Relaxed structures: WTiV2O8

In WTiV2O8, every Ti atom was replaced by Nb, Mo or Hf. Each began in the structure of WTiV2O8, and the atoms and the lattice relaxed within its symmetry.

WHfV2O8 (Cmmm), held on the lattice of WTiV2O8, spin-polarized, relaxed in LDA (VASP):
{"group": "Cmmm", "cell": {"a": 6.472, "b": 6.527, "c": 5.701}, "sites": [["Hf", "2c", 0, 0.5, 0.5], ["O", "4g", 0.204, 0, 0], ["O", "4h", 0.1875, 0, 0.5], ["O", "8n", 0, 0.2875, 0.2357], ["V", "4k", 0, 0, 0.2446], ["W", "2b", 0, 0.5, 0]]}
